Computed properties of Zr2NiP (Amm2)

The starting structure is a calculated one from the Alexandria database (agm003186627).

Method
Structure relaxed by r2SCAN in a DFT program. Relaxed separately: the hybrid HSE06.

Computing times, on virtual CPUs of a shared AMD EPYC server
Method | k-points | One run
r2SCAN | 11×12×12 | 74 s on 1 CPU
r2SCAN+rVV10 | 11×12×12 | 67 s on 1 CPU
HSE06 | 9×10×10 | 52 s on 6 CPUs
PBEsol+DMFT (w2dynamics) | 12×12×12 | not given
One run is the wall time to compute the 4-atom cell from scratch, at fixed geometry with those k-points, plus any analysis of its bands, orbitals and charges, which differs between methods. DMFT's k-points and times are for primitive cells, which can have fewer atoms, and one run covers its bands and all the iterations of its loop.

The properties listed below are for a state with no moment on Ni. The formation energy's elemental references include orthorhombic P. The plasma energy is the unscreened one, from the bands' slopes on the Fermi surface, which was sampled on a fine grid of its own, and not on the k-mesh. It is not the plasmon's energy, which is shifted by transitions between bands. Among metals that have been measured, Drude fits to optical data mostly come within 10% of such values for simple and noble metals. They are up to about 40% lower for transition metals and their compounds, and lower still for strongly correlated ones. The mean over directions is a root mean square. The resistivity is only the part that phonons cause in a perfect, ordered crystal, by the Boltzmann equation with harmonic phonons and no thermal expansion. In tests, half of 74 compounds measured 1.1 to 2 times r2SCAN's value, or 1.2 to 2.1 times PBEsol's, in part from their defects. A quarter measured more, carbides often several times as much, and a few about a third less than was computed. With a mean free path under about 3 nm a real metal's resistivity begins to saturate. That is left out, and may be why PBEsol puts titanium's and vanadium's about 25% high. Vanadium's is 60% high in r2SCAN, which makes its coupling too strong. The mean over directions is the inverse of the mean conductivity, and is near a polycrystal's value. HSE06 tends to make a metal's bands too wide and its moments too large, so a GGA is often nearer to measurement.

Structure
The crystal is orthorhombic (Amm2). Its primitive cell in extended XYZ format, in Å:
4
Lattice="3.6668 0 0 0 1.8366 4.9568 0 -1.8366 4.9568" pbc="T T T"
P 1.833 0 4.21
Ni 0 0 2.823
Zr 0 0 9.913
Zr 1.833 0 6.998

Stability
At 0 K, r2SCAN finds no imaginary vibration in a supercell of 256 atoms.

Properties
Method | Formation energy (eV/atom) | Volume per atom (Å³) | Resistivity from phonons at 300 K (mean over directions), in μΩ cm | Drude plasma energy (mean over directions), in eV
r2SCAN | −1.072 | 16.69 | 63.6 | 3.23
HSE06 | −1.095 | 16.52 | n/a | n/a

It has no band gap in r2SCAN, and the states at the Fermi level are mainly Zr d and Ni d. It has none in HSE06 either. Dynamical mean-field theory (PBEsol+DMFT in w2dynamics; U = 8.5 eV and J = 0.93 eV on Ni d; a static U of 2 eV on P p) describes the paramagnet at 600 K. Such results depend on U and J, and some true Mott insulators stay metals. The paramagnet is a Fermi liquid. It has a mass enhancement of 1.1 and no large unscreened d moment.

Experiment
A sample of this composition has been made, with a cell that fits P21/m (quoted by Materials Cloud (n.d.)).